Computed properties of ZrTiCuIn (P4mm)

The starting structure is a calculated one from the Alexandria database (agm005192966).

How was it computed?
The geometry is from PBEsol (our DFT code, 420 eV cutoff) under symmetry constraints. Values from the machine-learned potential MACE-MPA-0 follow a separate relaxation.

Computing times, on virtual CPUs of a shared Intel Xeon server
Method | k-points | One run
PBEsol (our DFT code) | 13×13×5 | 42 s on 1 CPU
rSCAN (GPAW) | 13×13×5 | not given
mBEEF (VASP) | 13×13×5 | not given
HSE06 (our DFT code) | 11×11×4 | 1.7 min on 4 CPUs
HSEsol (our DFT code) | 11×11×4 | 92 s on 4 CPUs
RPA@r2SCAN (VASP) | n/a | not given
MACE-MPA-0 | n/a | under 1 s on 1 CPU
PBEsol+DMFT (w2dynamics) | 18×18×8 | not given
One run is the wall time to compute the 4-atom cell from scratch, at fixed geometry with those k-points, plus any analysis of its bands, orbitals and charges, which differs between methods. The RPA's time for a cell covers about twenty starts of its program, on the primitive cell and several k-meshes, which count as one run. DMFT's k-points and times are for primitive cells, which can have fewer atoms, and one run covers its bands and all the iterations of its loop.

The plasma energy is the unscreened one, from the bands' slopes on the Fermi surface, which was sampled on a fine grid of its own, and not on the k-mesh. It is not the plasmon's energy, which is shifted by transitions between bands. Among metals that have been measured, Drude fits to optical data mostly come within 10% of such values for simple and noble metals. They are up to about 40% lower for transition metals and their compounds, and lower still for strongly correlated ones. The mean over directions is a root mean square. The resistivity is only the part that phonons cause in a perfect, ordered crystal, by the Boltzmann equation with harmonic phonons and no thermal expansion. In tests, half of 74 compounds measured 1.1 to 2 times r2SCAN's value, or 1.2 to 2.1 times PBEsol's, in part from their defects. A quarter measured more, carbides often several times as much, and a few about a third less than was computed. The mean over directions is the inverse of the mean conductivity, and is near a polycrystal's value.

Where are the atoms?
The crystal is tetragonal (P4mm). Its primitive cell in POSCAR format:
ZrTiCuIn
1.0
3.0136 0 0
0 3.0136 0
0 0 7.7063
Ti Cu Zr In
1 1 1 1
Direct
0 0 0.4428
0.5 0.5 0.2408
0 0 0.0007
0.5 0.5 0.7078

What is known of its stability?
At 0 K, PBEsol finds no imaginary vibration in a supercell of 128 atoms, though MACE-MPA-0 finds it unstable, with imaginary vibration in a supercell of 64 atoms (down to 35i cm⁻¹). The RPA's numerical error is about 5 meV per atom in a crystal with a clear gap and 15 in one without, or at times three times that, so it doesn't resolve smaller differences. In RPA@r2SCAN (VASP), at the PBEsol geometry and so with some strain energy, this crystal's formation energy from the elements is −0.170 eV/atom.

What does the calculation predict?
Property | Method and value
Formation energy (eV/atom) | PBEsol gives −0.188, MACE-MPA-0 gives −0.160
Volume per atom (Å³) | PBEsol gives 17.50, MACE-MPA-0 gives 18.26
Resistivity from phonons at 300 K (mean over directions), in μΩ cm | PBEsol gives 47.8
Drude plasma energy (mean over directions), in eV | PBEsol gives 3.59

It has no band gap in PBEsol, and the states at the Fermi level are mainly Ti d and Zr d. It has none in HSE06 or HSEsol either. Dynamical mean-field theory (PBEsol+DMFT in w2dynamics; U = 3.7 eV and J = 0.57 eV on Ti d) describes the paramagnet at 600 K. Such results depend on U and J. The paramagnet is a Fermi liquid. It has a mass enhancement of 1.2 and no large unscreened d moment.